Relaxed structures: Pb6S5Se

Biaxial strain was applied to Pb6S5Se in the (001) plane. Positive strain is tensile. Indices refer to the conventional cell of the ordered crystal (C2/m). On the cubic axes of the simpler crystal in which S and Se aren't told apart, (001) is of the type {331}. The atoms and the rest of the lattice relaxed, so that the only stress is the imposed one.

Pb6S5Se (C2/m), relaxed in r2SCAN (VASP):
{"group": "C2/m", "cell": {"a": 18.523, "b": 4.249, "c": 8.5, "beta": 103.28}, "sites": [["Pb", "4i", 0.0001, 0, 0.7428], ["Pb", "4i", 0.1674, 0.5, 0.5833], ["Pb", "4i", 0.1693, 0.5, 0.0853], ["S", "2d", 0, 0.5, 0.5], ["S", "4i", 0.1657, 0, 0.832], ["S", "4i", 0.1679, 0, 0.3337], ["Se", "2b", 0, 0.5, 0]]}

Pb6S5Se (C2/m), relaxed in PBEsol (VASP):
{"group": "C2/m", "cell": {"a": 18.298, "b": 4.198, "c": 8.397, "beta": 103.28}, "sites": [["Pb", "4i", 0.0002, 0, 0.2575], ["Pb", "4i", 0.1672, 0.5, 0.5832], ["Pb", "4i", 0.1695, 0.5, 0.0852], ["S", "2d", 0, 0.5, 0.5], ["S", "4i", 0.1655, 0, 0.8322], ["S", "4i", 0.1677, 0, 0.3338], ["Se", "2b", 0, 0.5, 0]]}

Pb6S5Se (C2/m), -1.5% biaxial strain in the (001) plane, relaxed in r2SCAN (VASP):
{"group": "C2/m", "cell": {"a": 18.245, "b": 4.186, "c": 8.584, "beta": 102.47}, "sites": [["Pb", "4i", 0.0002, 0, 0.2572], ["Pb", "4i", 0.1672, 0.5, 0.584], ["Pb", "4i", 0.1694, 0.5, 0.0858], ["S", "2d", 0, 0.5, 0.5], ["S", "4i", 0.1656, 0, 0.8316], ["S", "4i", 0.1677, 0, 0.3333], ["Se", "2b", 0, 0.5, 0]]}

Pb6S5Se (C2/m), -1.5% biaxial strain in the (001) plane, relaxed in PBEsol (VASP):
{"group": "C2/m", "cell": {"a": 18.028, "b": 4.136, "c": 8.48, "beta": 102.36}, "sites": [["Pb", "4i", 0.0004, 0, 0.2574], ["Pb", "4i", 0.1671, 0.5, 0.5838], ["Pb", "4i", 0.1696, 0.5, 0.0856], ["S", "2d", 0, 0.5, 0.5], ["S", "4i", 0.1654, 0, 0.8321], ["S", "4i", 0.1676, 0, 0.3336], ["Se", "2b", 0, 0.5, 0]]}

Pb6S5Se (C2/m), +1.5% biaxial strain in the (001) plane, relaxed in r2SCAN (VASP):
{"group": "C2/m", "cell": {"a": 18.801, "b": 4.313, "c": 8.418, "beta": 104.07}, "sites": [["Pb", "4i", 0.0006, 0, 0.7428], ["Pb", "4i", 0.1676, 0.5, 0.5824], ["Pb", "4i", 0.1693, 0.5, 0.0848], ["S", "2d", 0, 0.5, 0.5], ["S", "4i", 0.1658, 0, 0.8324], ["S", "4i", 0.1682, 0, 0.3341], ["Se", "2b", 0, 0.5, 0]]}

Pb6S5Se (C2/m), +1.5% biaxial strain in the (001) plane, relaxed in PBEsol (VASP):
{"group": "C2/m", "cell": {"a": 18.577, "b": 4.262, "c": 8.314, "beta": 104.17}, "sites": [["Pb", "4i", 0.0001, 0, 0.7425], ["Pb", "4i", 0.1673, 0.5, 0.5825], ["Pb", "4i", 0.1694, 0.5, 0.0849], ["S", "2d", 0, 0.5, 0.5], ["S", "4i", 0.1656, 0, 0.8324], ["S", "4i", 0.1679, 0, 0.3339], ["Se", "2b", 0, 0.5, 0]]}

Pb6S5Se (C2/m), +3% biaxial strain in the (001) plane, relaxed in r2SCAN (VASP):
{"group": "C2/m", "cell": {"a": 19.079, "b": 4.377, "c": 8.339, "beta": 104.84}, "sites": [["Pb", "4i", 0.0015, 0, 0.7429], ["Pb", "4i", 0.1681, 0.5, 0.5813], ["Pb", "4i", 0.1692, 0.5, 0.0843], ["S", "2d", 0, 0.5, 0.5], ["S", "4i", 0.1657, 0, 0.8327], ["S", "4i", 0.1688, 0, 0.3344], ["Se", "2b", 0, 0.5, 0]]}

Pb6S5Se (C2/m), +3% biaxial strain in the (001) plane, relaxed in PBEsol (VASP):
{"group": "C2/m", "cell": {"a": 18.852, "b": 4.325, "c": 8.227, "beta": 105.11}, "sites": [["Pb", "4i", 0.0006, 0, 0.7425], ["Pb", "4i", 0.1676, 0.5, 0.5818], ["Pb", "4i", 0.1694, 0.5, 0.0846], ["S", "2d", 0, 0.5, 0.5], ["S", "4i", 0.1657, 0, 0.8322], ["S", "4i", 0.1682, 0, 0.3338], ["Se", "2b", 0, 0.5, 0]]}

Pb6S5Se (C2/m), +3% biaxial strain in the (001) plane, other dimensions held, relaxed in r2SCAN (VASP):
{"group": "C2/m", "cell": {"a": 19.078, "b": 4.377, "c": 8.514, "beta": 103.66}, "sites": [["Pb", "4i", 0.0016, 0, 0.7429], ["Pb", "4i", 0.1683, 0.5, 0.5828], ["Pb", "4i", 0.1692, 0.5, 0.0856], ["S", "2d", 0, 0.5, 0.5], ["S", "4i", 0.1659, 0, 0.8319], ["S", "4i", 0.1691, 0, 0.3338], ["Se", "2b", 0, 0.5, 0]]}

Pb6S5Se (C2/m), +3% biaxial strain in the (001) plane, other dimensions held, relaxed in PBEsol (VASP):
{"group": "C2/m", "cell": {"a": 18.851, "b": 4.325, "c": 8.412, "beta": 103.66}, "sites": [["Pb", "4i", 0.0007, 0, 0.7426], ["Pb", "4i", 0.1678, 0.5, 0.5827], ["Pb", "4i", 0.1694, 0.5, 0.0851], ["S", "2d", 0, 0.5, 0.5], ["S", "4i", 0.1659, 0, 0.8324], ["S", "4i", 0.1683, 0, 0.3341], ["Se", "2b", 0, 0.5, 0]]}
